Orthorhombic Pt6FeCo5 from first principles

This crystal was derived from Mn6FeCo5 (Immm) by replacing Mn by Pt.

How was it computed?
Structure relaxed by PBEsol in the program VASP. Also run on that structure: r2SCAN (VASP). Relaxed separately: the machine-learned potential MACE-MPA-0.

Computing times, on virtual CPUs of a shared Intel Xeon server
Method | k-points | One run
PBEsol (VASP) | 8×8×8 | not given
r2SCAN (VASP) | 8×8×8 | not given
TASK (VASP) | 8×8×8 | not given
MACE-MPA-0 | n/a | under 1 s on 1 CPU
PBEsol+DMFT (w2dynamics) | 8×8×8 | 32 min on 16 CPUs
One run is the wall time to compute the 12-atom cell from scratch, at fixed geometry with those k-points, plus any analysis of its bands, orbitals and charges, which differs between methods. DMFT's k-points and times are for primitive cells, which can have fewer atoms, and one run covers its bands and all the iterations of its loop.

A machine-learned potential finds that this structure, once disturbed, distorts and gains at least 132 meV per atom. The density of states is a broadened average over interpolated bands, and can be 20% or more from the value at the Fermi level itself. Bulk Pt6FeCo5 was computed with parallel spins. At its relaxed geometry under PBEsol, one antiparallel start ends about 45 meV per magnetic atom higher, and no other order was tried.

What does the calculation predict?
Method | Formation energy (eV/atom) | Spin moment per atom (μB) | Volume per atom (Å³) | Density of states within 0.4 eV of E_F (states/eV per atom)
PBEsol | 0.050 | 1.21 | 13.18 | 1.49
MACE-MPA-0 | 0.011 | n/a | 13.95 | n/a
r2SCAN | n/a | 1.34 | n/a | 0.82

It has no band gap in PBEsol, and the states at the Fermi level are mainly Co d and Pt d. Dynamical mean-field theory (PBEsol+DMFT in w2dynamics; U = 7.3 eV and J = 0.88 eV on Co d; U = 6.6 eV and J = 0.82 eV on Fe d) describes the paramagnet at 600 K. Such results depend on U and J. The paramagnet is a metal whose carriers scatter off the localised d electrons of Fe, so no mass enhancement is given. It has unscreened d moments of up to 2.7 μB.

What is known of its stability?
At 0 K, MACE-MPA-0 finds it unstable, with imaginary vibration at the zone centre (down to 86i cm⁻¹). In PBEsol it is unstable against its elements.

Where are the atoms?
The crystal is orthorhombic (Immm). Its primitive cell in POSCAR format:
Pt6FeCo5
1.0
-4.4186 0 0
0 5.3841 0
2.2093 -2.6921 -6.6505
Pt Fe Co
6 1 5
Direct
0 0.2514 0
0 0.7486 0
0.6708 0.9202 0.3416
0.3292 0.0798 0.6584
0.6708 0.4214 0.3416
0.3292 0.5786 0.6584
0.5 0 0
0.5 0.5 0
0.8378 0.8378 0.6756
0.1622 0.1622 0.3244
0.1631 0.6631 0.3262
0.8369 0.3369 0.6738